Relaxed structures: HfZrO4

Superlattices of HfZrO4 and GeZrO4 were built with (001) interfaces. Each has n planes of Hf and then n of Ge, and n was varied. Indices refer to the conventional cell of the ordered crystal (Pc). Each stands free: its atoms and lattice relaxed, so the two kinds of layer share one in-plane lattice. The two pure crystals are given unstrained, in the same structure.

HfGeZr2O8 (P1), 1 + 1 superlattice, relaxed in PBE (GPAW):
12
Lattice="5.1095 -0.0915 -0.0799 -0.0925 5.0662 0.1213 0.8061 0.1067 5.3278" pbc="T T T"
O 2.186 0.234 0.382
O 0.341 2.306 0.599
Hf 3.907 1.019 1.135
Zr 1.542 3.614 1.541
O 5.12 4.784 2.14
O 2.949 2.36 2.396
O 2.86 4.92 3.119
O 0.595 2.79 3.342
Ge 4.417 3.983 3.754
Zr 2.029 1.492 4.166
O 5.445 0.131 4.646
O 3.547 2.856 4.995

HfGeZr2O8 (P1), 2 + 2 superlattice, relaxed in PBE (GPAW):
24
Lattice="5.064 -0.0029 -0.0798 -0.0028 5.0784 0.0083 1.5971 0.0163 10.7059" pbc="T T T"
O 2.308 5.007 0.262
O 0.278 2.305 0.574
Hf 3.853 1.007 1.103
Zr 1.546 3.538 1.488
O 5.216 4.909 2.083
O 2.926 2.342 2.385
O 2.931 4.97 3.034
O 0.603 2.79 3.348
Ge 4.456 4.111 3.735
Zr 2.08 1.535 4.192
O 5.5 0.209 4.7
O 3.427 3.046 4.938
O 3.188 0.471 5.809
O 1.1 2.34 5.952
Ge 4.84 1.138 6.377
Zr 2.449 3.738 6.795
O 5.783 4.937 7.305
O 4.01 2.337 7.62
O 3.378 4.81 8.383
O 1.602 2.75 8.553
Hf 5.074 3.897 9.09
Zr 2.765 1.372 9.468
O 6.28 0.15 10.026
O 4.3 2.468 10.401

GeZrO4 (Pc), relaxed in PBE (GPAW):
{"group": "Pc", "cell": {"a": 4.908, "b": 4.967, "c": 5.374, "beta": 96.47}, "sites": [["Ge", "2a", 0.2423, 0.2155, 0.695], ["O", "2a", 0.0751, 0.036, 0.3836], ["O", "2a", 0.4499, 0.4399, 0.9334], ["O", "2a", 0.5612, 0.066, 0.6012], ["O", "2a", 0.9576, 0.4509, 0.6097], ["Zr", "2a", 0.714, 0.2816, 0.2772]]}
